Relaxed structures: Y5ScN6

In Y5ScN6, one Y atom in 15 (site 3 of 3) was replaced by In, La or Hf. All runs used one cell of 36 atoms, in which the atoms and the lattice relaxed.

Y5ScN6 (C2/m), relaxed in r2SCAN+rVV10+SOC:
{"group": "C2/m", "cell": {"a": 5.91, "b": 10.238, "c": 5.907, "beta": 109.47}, "sites": [["N", "4i", 0.2432, 0.5, 0.2549], ["N", "8j", 0.2443, 0.3376, 0.7455], ["Sc", "2d", 0, 0.5, 0.5], ["Y", "2a", 0, 0, 0], ["Y", "4g", 0, 0.3349, 0], ["Y", "4h", 0, 0.1669, 0.5]]}

Y5ScN6 (C2/m), relaxed in CAM-B3LYP:
{"group": "C2/m", "cell": {"a": 5.925, "b": 10.261, "c": 5.921, "beta": 109.47}, "sites": [["N", "4i", 0.2431, 0.5, 0.2548], ["N", "8j", 0.2443, 0.3376, 0.7456], ["Sc", "2d", 0, 0.5, 0.5], ["Y", "2a", 0, 0, 0], ["Y", "4g", 0, 0.3352, 0], ["Y", "4h", 0, 0.167, 0.5]]}

In substituting for Y (site 3 of 3) in Y5ScN6 (C2/m), 1 in 15, relaxed in r2SCAN:
36
Lattice="-0.9868 -5.12 -5.5614 -0.9868 5.12 -5.5614 7.8797 0 -5.5621" pbc="T T T"
N 2.925 -1.658 -12.542
N 0.054 -0.01 -12.535
N 5.965 -0.001 -12.545
N 2.92 1.662 -12.539
Y 0.975 -1.699 -11.107
Y 3.937 -0.005 -11.123
N 4.95 -1.658 -9.705
N -0.969 -1.647 -9.713
N 1.91 -0.001 -9.702
N -0.962 1.667 -9.717
N 4.954 1.662 -9.708
In -0.002 -3.411 -8.342
Y 5.912 -3.414 -8.344
Y 2.929 -1.722 -8.34
Sc -0.002 0.002 -8.342
Sc 5.902 -0.013 -8.347
Y 2.95 1.706 -8.341
Y 5.933 3.398 -8.345
Sc 2.959 5.107 -8.338
N 6.869 -1.653 -6.984
N 0.964 -1.647 -6.971
N 3.988 0 -6.979
N 0.957 1.667 -6.968
N 6.86 1.667 -6.964
Y 1.956 -3.432 -5.582
Y -0.98 -1.699 -5.578
Y 4.924 -1.69 -5.562
Y 4.924 1.686 -5.562
Y 1.962 0.007 -5.543
Y -0.974 1.688 -5.541
N 2.989 1.667 -4.159
N 2.979 -1.653 -4.14
N -0.059 -0.01 -4.149
N 5.86 0 -4.144
Y 0.984 -1.686 -2.781
Y 0.007 0.007 -0.019

In substituting for Y (site 3 of 3) in Y5ScN6 (C2/m), 1 in 15, relaxed in PBEsol:
36
Lattice="-0.9799 -5.0826 -5.5193 -0.9799 5.0826 -5.5193 7.8205 0 -5.5193" pbc="T T T"
Y 4.887 1.692 -13.799
N 2.901 -1.643 -12.45
N 0.057 -0.016 -12.434
N 5.919 0 -12.45
N 2.899 1.653 -12.441
Y 0.968 -1.689 -11.025
Y 3.907 -0.005 -11.039
N -0.969 -1.627 -9.646
N 4.913 -1.643 -9.627
N 1.895 0 -9.627
N -0.954 1.655 -9.64
N 4.916 1.653 -9.636
In -0.003 -3.387 -8.279
Y 2.905 -1.711 -8.278
Sc -0.003 0.009 -8.279
Sc 5.852 -0.019 -8.28
Y 2.928 1.692 -8.278
Y 5.889 3.372 -8.28
Sc 2.942 5.063 -8.278
N 0.962 -1.627 -6.912
N 6.816 -1.639 -6.933
N 3.96 0 -6.93
N 0.948 1.655 -6.917
N 6.801 1.656 -6.905
Y 1.941 -3.406 -5.541
Y -0.974 -1.689 -5.533
Y 4.887 -1.684 -5.519
Y 1.946 0.005 -5.502
Y -0.968 1.677 -5.498
Y 4.887 1.673 -5.519
N 2.958 -1.639 -4.106
N -0.063 -0.016 -4.124
N 5.814 0 -4.108
N 2.974 1.656 -4.134
Y 0.977 -1.673 -2.76
Y 0.007 0.005 -0.017

In substituting for Y (site 3 of 3) in Y5ScN6 (C2/m), 1 in 15, relaxed in r2SCAN+rVV10+SOC:
36
Lattice="-0.9845 -5.108 -5.5484 -0.9845 5.108 -5.5484 7.8613 0 -5.5492" pbc="T T T"
N 2.918 -1.655 -12.512
N 0.055 -0.01 -12.507
N 5.951 -0.001 -12.516
N 2.914 1.658 -12.51
Y 0.973 -1.696 -11.082
Y 3.928 -0.004 -11.097
N 4.938 -1.655 -9.683
N -0.966 -1.644 -9.69
N 1.905 -0.001 -9.679
N -0.959 1.662 -9.694
N 4.943 1.658 -9.685
In -0.002 -3.403 -8.323
Y 5.898 -3.406 -8.324
Y 2.922 -1.718 -8.321
Sc -0.002 0.002 -8.323
Sc 5.889 -0.012 -8.327
Y 2.943 1.702 -8.322
Y 5.919 3.39 -8.325
Sc 2.952 5.096 -8.32
N 0.961 -1.644 -6.955
N 6.853 -1.65 -6.967
N 3.979 0 -6.964
N 0.954 1.662 -6.952
N 6.844 1.662 -6.949
Y 1.951 -3.423 -5.569
Y -0.978 -1.696 -5.564
Y 4.913 -1.687 -5.549
Y 1.957 0.007 -5.53
Y -0.972 1.685 -5.528
Y 4.913 1.683 -5.549
N 2.972 -1.65 -4.131
N -0.06 -0.01 -4.139
N 5.846 0 -4.134
N 2.982 1.662 -4.149
Y 0.982 -1.682 -2.774
Y 0.007 0.007 -0.018

In substituting for Y (site 3 of 3) in Y5ScN6 (C2/m), 1 in 15, relaxed in CAM-B3LYP:
36
Lattice="-0.9862 -5.1177 -5.5611 -0.9862 5.1177 -5.5611 7.8783 0 -5.5624" pbc="T T T"
N 2.926 -1.661 -12.537
N 0.052 -0.003 -12.54
N 5.966 -0.002 -12.545
N 2.92 1.66 -12.539
Y 0.975 -1.697 -11.105
Y 3.937 -0.004 -11.123
N -0.961 -1.655 -9.707
N 4.948 -1.661 -9.709
N 1.908 -0.002 -9.701
N -0.962 1.666 -9.719
N 4.955 1.66 -9.707
In -0.002 -3.407 -8.342
Y 5.911 -3.411 -8.345
Y 2.93 -1.72 -8.339
Sc -0.002 -0.006 -8.342
Sc 5.909 -0.007 -8.348
Y 2.95 1.707 -8.34
Y 5.931 3.398 -8.346
Sc 2.952 5.111 -8.337
N 0.957 -1.655 -6.977
N 6.869 -1.652 -6.983
N 3.986 0 -6.977
N 0.958 1.666 -6.965
N 6.866 1.663 -6.972
Y 1.954 -3.432 -5.582
Y -0.979 -1.697 -5.579
Y 4.923 -1.685 -5.562
Y 4.923 1.686 -5.562
Y 1.962 0.009 -5.541
Y -0.972 1.685 -5.541
N 2.981 1.663 -4.152
N 2.978 -1.652 -4.141
N -0.056 -0.003 -4.143
N 5.861 0 -4.147
Y 0.984 -1.687 -2.781
Y 0.006 0.009 -0.021

La substituting for Y (site 3 of 3) in Y5ScN6 (C2/m), 1 in 15, relaxed in r2SCAN:
36
Lattice="-0.9983 -5.1606 -5.6094 -0.9983 5.1606 -5.6094 7.938 0 -5.6042" pbc="T T T"
Y 4.927 -1.701 -14.022
N 5.992 -0.009 -12.648
N 2.953 1.67 -12.638
Y 0.987 -1.674 -11.232
Y 6.934 -1.674 -11.198
Y 3.961 0.009 -11.215
Y 1 1.717 -11.201
Y 6.922 1.717 -11.229
N -1.024 -1.65 -9.858
N 4.973 -1.69 -9.789
N 1.93 -0.009 -9.783
N -0.965 1.66 -9.772
N 4.969 1.67 -9.792
N 2.005 3.465 -9.792
N 4.911 5.146 -9.776
Sc 2.992 -5.152 -8.422
La -0.008 -3.408 -8.413
Y 5.944 -3.425 -8.41
Y 2.994 -1.701 -8.409
Sc 5.928 0.008 -8.399
Sc -0.008 0.077 -8.413
Y 2.976 1.735 -8.412
Y -0.008 3.439 -8.413
N 0.949 1.66 -7.054
N 1.008 -1.65 -6.968
N 6.915 -1.696 -7.029
N 4.009 -0.015 -7.045
N 6.844 1.633 -7.022
N 3.947 3.47 -7.032
N 1.079 5.103 -7.008
Y 4.959 -1.698 -5.606
Y 1.998 0.001 -5.62
Y 7.92 0.001 -5.592
Y 4.959 1.715 -5.606
N -0.097 -0.057 -4.209
N 3.074 1.633 -4.19

La substituting for Y (site 3 of 3) in Y5ScN6 (C2/m), 1 in 15, relaxed in PBEsol:
36
Lattice="-0.9979 -5.1231 -5.5682 -0.9979 5.1231 -5.5682 7.8612 0 -5.5499" pbc="T T T"
Y 4.862 -1.673 -13.912
N 5.924 -0.025 -12.546
N 2.91 1.645 -12.542
Y 6.843 -5.111 -11.11
Y 3.91 -3.404 -11.124
Y 0.959 -1.648 -11.145
Y 6.861 -1.648 -11.103
Y 3.91 0.019 -11.124
Y 0.976 1.722 -11.113
Y 6.845 1.722 -11.135
N 4.911 -1.698 -9.715
N 1.897 -0.025 -9.703
N -0.967 1.635 -9.692
N 4.91 1.645 -9.707
N 1.972 3.427 -9.718
N 4.862 5.101 -9.698
Sc 2.948 -5.098 -8.351
La -0.02 -3.357 -8.349
Y 5.879 -3.389 -8.338
Y 2.958 -1.673 -8.336
Sc 5.87 0.025 -8.33
Sc -0.02 0.104 -8.349
Y 2.939 1.734 -8.342
N 6.846 -1.696 -6.963
N 3.956 -0.022 -6.983
N 0.926 1.635 -7.007
N 6.773 1.592 -6.971
N 3.907 3.425 -6.966
N 1.061 5.062 -6.963
N 0.999 -1.663 -6.892
Y 4.908 -1.675 -5.556
Y 1.975 0.012 -5.571
N -0.103 -0.061 -4.167
N -0.042 3.461 -4.239
N 3.043 1.592 -4.141
Y 0.978 -1.691 -2.781

La substituting for Y (site 3 of 3) in Y5ScN6 (C2/m), 1 in 15, relaxed in r2SCAN+rVV10+SOC:
36
Lattice="-0.995 -5.1482 -5.5957 -0.995 5.1482 -5.5957 7.9213 0 -5.5922" pbc="T T T"
Y 4.92 -1.699 -13.989
Sc 1.992 0.003 -13.993
N 2.945 -1.682 -12.613
N 5.981 -0.006 -12.619
N 2.947 1.668 -12.609
Y 0.988 -1.676 -11.204
Y 6.921 -1.676 -11.174
Y 3.954 0.008 -11.189
Y 0.999 1.71 -11.173
Y 6.909 1.71 -11.205
N 4.964 -1.682 -9.765
N -1.015 -1.638 -9.827
N 1.928 -0.006 -9.759
N -0.963 1.661 -9.754
N 4.961 1.668 -9.769
N 2.002 3.458 -9.768
N 4.903 5.135 -9.755
La -0.006 -3.405 -8.393
Y 5.932 -3.42 -8.391
Y 2.988 -1.699 -8.389
Sc 5.916 0.003 -8.385
Sc -0.006 0.064 -8.393
Y 2.971 1.728 -8.391
Y -0.006 3.427 -8.393
N 6.901 -1.69 -7.014
N 1.002 -1.638 -6.958
N 4 -0.013 -7.027
N 6.832 1.636 -7.003
N 0.95 1.661 -7.032
N 1.081 5.093 -6.993
Y 4.949 -1.696 -5.593
Y 1.995 0.001 -5.606
Y 7.903 0.001 -5.581
Y 4.949 1.71 -5.593
N -0.099 -0.056 -4.197
N 3.066 1.636 -4.184

La substituting for Y (site 3 of 3) in Y5ScN6 (C2/m), 1 in 15, relaxed in CAM-B3LYP:
36
Lattice="-0.9944 -5.1598 -5.6107 -0.9944 5.1598 -5.6107 7.9469 0 -5.6126" pbc="T T T"
Sc 2.017 -0.011 -14.033
N 2.954 -1.667 -12.661
N 6.002 0.005 -12.654
N 0.086 -0.051 -12.616
N 2.962 1.677 -12.645
Y 1.001 -1.686 -11.238
Y 6.943 -1.686 -11.208
Y 3.972 0.003 -11.223
Y 1.009 1.699 -11.204
Y 6.935 1.699 -11.242
Y 6.939 5.151 -11.204
N 2.078 -3.489 -9.822
N 4.99 -1.667 -9.784
N -1.006 -1.627 -9.838
N 1.942 0.005 -9.791
N -0.963 1.673 -9.785
N 4.982 1.677 -9.8
N 2.016 3.473 -9.796
N 4.912 5.151 -9.784
La -0.001 -3.436 -8.416
Y 5.956 -3.434 -8.415
Y 2.999 -1.715 -8.42
Sc -0.001 0.043 -8.416
Sc 5.927 -0.011 -8.412
Y 2.983 1.726 -8.42
Y -0.001 3.422 -8.416
Y 5.939 3.445 -8.415
N 4.026 -0.008 -7.051
N 6.923 -1.687 -7.039
N 1.003 -1.627 -6.995
N 0.96 1.673 -7.048
N 6.86 1.671 -7.013
Y 4.966 -1.705 -5.612
Y 1.999 -0.009 -5.63
Y 4.966 1.697 -5.612
N -0.089 -0.051 -4.217

Hf substituting for Y (site 3 of 3) in Y5ScN6 (C2/m), 1 in 15, relaxed in r2SCAN:
36
Lattice="-0.982 -5.0983 -5.5543 -0.982 5.0983 -5.5543 7.8521 0 -5.5569" pbc="T T T"
N 2.912 -1.662 -12.517
N 5.949 -0.008 -12.518
Y 0.977 -1.691 -11.102
Y 3.925 0 -11.11
Y 0.976 1.685 -11.115
N 4.939 -1.662 -9.703
N 1.901 -0.008 -9.702
N -0.959 1.651 -9.697
N 4.941 1.652 -9.686
N -0.908 -1.747 -9.626
Sc 2.932 -5.087 -8.331
Hf -0.001 -3.394 -8.332
Y 5.891 -3.397 -8.333
Y 2.939 -1.704 -8.333
Sc -0.001 -0.015 -8.332
Sc 5.901 0.011 -8.336
Y 2.942 1.701 -8.333
Y 5.894 3.395 -8.333
N 0.971 -5.014 -7.035
N 3.892 -3.447 -6.98
N 0.906 -1.747 -7.038
N 6.855 -1.651 -6.963
N 3.974 0.008 -6.962
N 0.958 1.651 -6.966
N 6.948 1.664 -7.021
Y -0.978 -1.691 -5.561
Y 4.907 -1.683 -5.556
Y 4.907 1.689 -5.556
Y 1.961 0.005 -5.546
Y -0.978 1.685 -5.549
N 5.841 0.008 -4.15
N 2.96 -1.651 -4.149
N 0.01 0.084 -4.074
N 2.867 1.664 -4.091
Y 0.981 -1.697 -2.778
Y 0.002 0.005 -0.009

Hf substituting for Y (site 3 of 3) in Y5ScN6 (C2/m), 1 in 15, relaxed in PBEsol:
36
Lattice="-0.9747 -5.0593 -5.5115 -0.9747 5.0593 -5.5115 7.7904 0 -5.5135" pbc="T T T"
N 2.889 -1.648 -12.423
N 5.902 -0.008 -12.422
Y 0.967 -1.678 -11.019
Y 3.894 0.001 -11.024
Y 0.968 1.675 -11.029
N -0.904 -1.73 -9.554
N 4.899 -1.648 -9.626
N 1.886 -0.008 -9.627
N -0.952 1.639 -9.621
N 4.901 1.639 -9.611
Sc 2.909 -5.049 -8.268
Hf -0.001 -3.369 -8.268
Y 5.844 -3.371 -8.268
Y 2.915 -1.691 -8.27
Sc -0.001 -0.014 -8.268
Sc 5.854 0.011 -8.269
Y 2.919 1.688 -8.269
Y 5.848 3.369 -8.267
N 0.965 -4.979 -6.979
N 0.902 -1.73 -6.981
N 6.889 1.651 -6.964
N 3.861 -3.42 -6.927
N 6.801 -1.638 -6.911
N 3.942 0.007 -6.909
N 0.949 1.639 -6.914
Y -0.97 -1.678 -5.516
Y 4.869 -1.672 -5.513
Y 1.945 0.004 -5.506
Y -0.97 1.675 -5.506
Y 4.869 1.678 -5.513
N 2.937 -1.638 -4.115
N 5.795 0.007 -4.116
N 2.848 1.651 -4.062
N 0.007 0.08 -4.045
Y 0.973 -1.683 -2.756
Y 0.002 0.004 -0.007

Hf substituting for Y (site 3 of 3) in Y5ScN6 (C2/m), 1 in 15, relaxed in r2SCAN+rVV10+SOC:
36
Lattice="-0.9797 -5.0865 -5.5414 -0.9797 5.0865 -5.5414 7.8335 0 -5.5439" pbc="T T T"
N 2.905 -1.657 -12.489
N 5.935 -0.008 -12.489
Y 0.974 -1.687 -11.078
Y 3.916 0 -11.084
Y 0.974 1.683 -11.089
N 4.927 -1.657 -9.68
N 1.897 -0.008 -9.679
N -0.957 1.647 -9.674
N 4.929 1.648 -9.664
N -0.906 -1.742 -9.604
Sc 2.925 -5.076 -8.312
Hf -0.001 -3.387 -8.313
Y 5.876 -3.389 -8.313
Y 2.932 -1.7 -8.315
Sc -0.001 -0.015 -8.313
Sc 5.887 0.01 -8.315
Y 2.935 1.697 -8.314
Y 5.88 3.387 -8.313
N 0.969 -5.003 -7.019
N 3.883 -3.438 -6.964
N 0.905 -1.742 -7.021
N 0.955 1.647 -6.951
N 6.931 1.66 -7.004
N 6.838 -1.646 -6.947
N 3.965 0.008 -6.946
Y -0.975 -1.687 -5.547
Y 4.896 -1.68 -5.543
Y 1.956 0.004 -5.535
Y -0.975 1.683 -5.536
Y 4.896 1.686 -5.543
N 2.953 -1.647 -4.139
N 5.827 0.008 -4.14
N 0.009 0.084 -4.065
N 2.86 1.66 -4.082
Y 0.979 -1.693 -2.771
Y 0.002 0.004 -0.008
